Relaxed structures: Ti2InN

Films of Ti2InN with (11-20) faces were cut to different thicknesses. Each has the bulk's composition, and bare surfaces. Indices refer to the conventional cell of the ordered crystal (R3m). The in-plane lattice was held at the bulk's, and all atoms relaxed.

The (11-20) surface of Ti2InN (R3m), 4.6 Å film, relaxed in r2SCAN:
12
Lattice="7.2848 0.0072 0 -1.2892 5.1382 0 0 0 16.0417" pbc="T T F"
In 4.794 0.401 6.391
Ti 1.987 1.135 6.641
N -0.021 4.505 6.592
Ti 6.602 2.71 6.674
Ti 7.222 0.016 8.021
N 0.661 1.958 8.021
In 4.011 2.962 8.021
Ti 1.339 3.971 8.021
Ti 1.987 1.135 9.401
Ti 6.602 2.71 9.367
N -0.021 4.505 9.45
In 4.794 0.401 9.651

The (11-20) surface of Ti2InN (R3m), 4.6 Å film, relaxed in PBEsol:
12
Lattice="7.2161 0 0 -1.2821 5.1098 0 0 0 16.0417" pbc="T T F"
In 4.744 0.382 6.404
Ti 1.95 1.147 6.641
N -0.023 4.484 6.593
Ti -0.665 2.682 6.669
Ti 7.157 0.009 8.021
N 0.652 1.95 8.021
In 3.98 2.927 8.021
Ti 1.32 3.941 8.021
Ti 1.95 1.147 9.4
Ti -0.665 2.682 9.373
N -0.023 4.484 9.449
In 4.744 0.382 9.637

The (11-20) surface of Ti2InN (R3m), 6.1 Å film, relaxed in r2SCAN:
16
Lattice="7.2848 0.0072 0 -1.2892 5.1382 0 0 0 17.5625" pbc="T T F"
In 4.772 0.402 6.465
Ti 1.935 1.161 6.569
Ti -0.588 2.68 6.564
N -0.021 4.509 6.637
In 4.054 2.934 7.877
N 0.631 1.958 7.97
Ti 7.252 0.008 8.059
Ti 1.317 3.947 8.073
Ti 1.962 1.378 9.489
Ti 6.607 2.577 9.503
N -0.013 4.527 9.592
In 4.699 0.365 9.685
N 0.623 1.94 10.925
Ti 0.056 0.111 10.998
Ti 1.29 3.73 10.993
In 4.127 2.971 11.098

The (11-20) surface of Ti2InN (R3m), 6.1 Å film, relaxed in PBEsol:
16
Lattice="7.2161 0 0 -1.2821 5.1098 0 0 0 17.5625" pbc="T T F"
In 4.725 0.377 6.482
Ti 1.915 1.166 6.589
Ti -0.6 2.668 6.591
N -0.024 4.488 6.642
In 4.015 2.904 7.885
N 0.632 1.949 7.982
Ti 7.187 0.008 8.069
Ti 1.302 3.919 8.073
Ti 1.943 1.364 9.49
Ti 6.546 2.563 9.494
N -0.009 4.504 9.581
In 4.656 0.349 9.678
N 0.617 1.933 10.921
Ti 0.041 0.113 10.972
Ti 1.274 3.721 10.974
In 4.084 2.932 11.081

The (11-20) surface of Ti2InN (R3m), 7.6 Å film, relaxed in r2SCAN:
20
Lattice="7.2848 0.0072 0 -1.2892 5.1382 0 0 0 19.0833" pbc="T T F"
In 4.786 0.366 6.388
Ti 1.928 1.192 6.578
Ti -0.596 2.693 6.568
N -0.006 4.521 6.624
In 4.055 2.909 7.852
Ti 7.252 0.007 8.026
N 0.625 1.959 8.005
Ti 1.332 3.943 8.03
In 4.719 0.318 9.542
Ti 1.934 1.378 9.542
Ti 6.633 2.587 9.542
N -0.016 4.54 9.542
Ti 7.252 0.007 11.058
N 0.625 1.959 11.079
Ti 1.332 3.943 11.053
In 4.055 2.909 11.231
Ti 1.928 1.192 12.506
Ti -0.596 2.693 12.515
N -0.006 4.521 12.459
In 4.786 0.366 12.695

The (11-20) surface of Ti2InN (R3m), 7.6 Å film, relaxed in PBEsol:
20
Lattice="7.2161 0 0 -1.2821 5.1098 0 0 0 19.0833" pbc="T T F"
In 4.741 0.343 6.407
Ti 1.907 1.194 6.596
Ti -0.606 2.674 6.603
N -0.009 4.497 6.632
In 4.015 2.88 7.871
Ti 7.187 0.009 8.036
N 0.627 1.954 8.016
Ti 1.314 3.915 8.039
In 4.672 0.308 9.542
Ti 1.91 1.372 9.542
Ti 6.569 2.568 9.542
N -0.016 4.516 9.542
Ti 7.187 0.009 11.047
Ti 1.314 3.915 11.044
N 0.627 1.954 11.067
In 4.015 2.88 11.212
Ti 1.907 1.194 12.488
Ti -0.606 2.674 12.481
N -0.009 4.497 12.451
In 4.741 0.343 12.677

The (11-20) surface of Ti2InN (R3m), 9.1 Å film, relaxed in r2SCAN:
24
Lattice="7.2848 0.0072 0 -1.2892 5.1382 0 0 0 20.6042" pbc="T T F"
In 4.788 0.371 6.37
Ti 1.928 1.184 6.58
Ti -0.589 2.684 6.571
N -0.002 4.513 6.637
In 4.055 2.915 7.768
N 0.639 1.966 7.996
Ti 1.337 3.954 8.04
Ti 5.954 5.144 8.025
In 4.72 0.306 9.549
Ti 1.945 1.379 9.51
Ti 6.632 2.584 9.511
N -0.027 4.54 9.565
N 0.618 1.971 11.039
Ti 7.277 0.015 11.093
In 4.075 2.875 11.055
Ti 1.3 3.948 11.094
Ti 1.981 1.385 12.565
Ti 6.599 2.575 12.579
N -0.005 4.535 12.608
In 4.699 0.346 12.837
Ti 0.056 0.115 14.033
N 0.643 1.944 13.967
Ti 1.283 3.753 14.025
In 4.144 2.94 14.234

The (11-20) surface of Ti2InN (R3m), 9.1 Å film, relaxed in PBEsol:
24
Lattice="7.2161 0 0 -1.2821 5.1098 0 0 0 20.6042" pbc="T T F"
In 4.74 0.35 6.401
Ti 1.909 1.184 6.605
Ti -0.599 2.667 6.608
N -0.008 4.491 6.65
In 4.015 2.887 7.798
Ti 7.178 0.006 8.044
N 0.639 1.958 8.012
Ti 1.318 3.925 8.052
Ti 1.923 1.37 9.516
Ti 6.569 2.566 9.515
In 4.675 0.297 9.555
N -0.025 4.516 9.567
N 0.616 1.961 11.037
In 4.034 2.852 11.049
Ti 7.21 0.011 11.09
Ti 1.282 3.925 11.088
Ti 1.96 1.371 12.552
Ti 6.537 2.561 12.56
N -0.002 4.513 12.592
In 4.656 0.332 12.806
Ti 0.043 0.113 13.996
N 0.633 1.936 13.954
Ti 1.268 3.739 13.999
In 4.099 2.905 14.204
